Trigonal CrPbSTe from first principles

This crystal was derived from SnGeSTe (R3m; itself made from GeTe by substitution) by replacing Ge by Pb, then replacing Sn by Cr.

How was it computed?
Structure relaxed by PBEsol in the program VASP. Relaxed separately: the machine-learned potential MACE-MPA-0 and r2SCAN (VASP).

Computing times, on virtual CPUs of a shared server
Method | k-points | Work | Runs | Total CPU time
PBEsol (VASP) | 10×10×10 | 4 cells of 4 atoms, relaxed | 50 | 3 h
r2SCAN (VASP) | 10×10×10 | 4 cells of 4 atoms, relaxed | 23 | 3 h
MACE-MPA-0 | n/a | 4 cells of 4 atoms, relaxed, some with phonons and elastic constants | 145 | 2.2 min
This crystal was computed as one of a series. A total includes any relaxation, mostly from another method's geometry, and further runs for band edges, spin states, other properties or references, whose cells and meshes can differ.

The cell's proportions changed by 49% as it relaxed. A machine-learned potential finds that this structure, once disturbed, distorts and gains at least 52 meV per atom. The formation energy's elemental references include the S8 molecule. The Fermi velocity is from interpolated bands, which at times puts it 10 to 20% too low. The density of states is a broadened average over interpolated bands, and can be 20% or more from the value at the Fermi level itself. Bulk CrPbSTe was computed with parallel spins. At its relaxed geometry under PBEsol, one antiparallel start ends about 20 meV per magnetic atom lower, so the moment, gap and stability given are not the ground state's.

Where are the atoms?
The crystal is trigonal (R3m). Its primitive cell in extended XYZ format, in Å:
4
Lattice="3.5107 0 0 -1.7553 -3.0403 0 -1.7553 -1.0134 -8.4956" pbc="T T T"
S -1.755 -3.04 -5.663
Pb 1.755 -1.013 -8.352
Cr 0 -2.027 -4.509
Te 1.755 -1.013 -2.715

What does the calculation predict?
Property | Method and value
Formation energy (eV/atom) | PBEsol gives −0.290, MACE-MPA-0 gives −0.310
Spin moment per atom (μB) | PBEsol gives 0.70, r2SCAN gives 0.76
Volume per atom (Å³) | PBEsol gives 22.67, MACE-MPA-0 gives 24.02, r2SCAN gives 24.16
Bulk modulus (GPa) | MACE-MPA-0 gives 42
Density of states at E_F (states/eV per atom) | PBEsol gives 0.45, r2SCAN gives 0.35
Mean Fermi velocity (10⁵ m/s) | PBEsol gives 5.0, r2SCAN gives 5.3

It has no band gap in PBEsol.

What is known of its stability?
At 0 K, MACE-MPA-0 finds no imaginary vibration in a supercell of 16 atoms.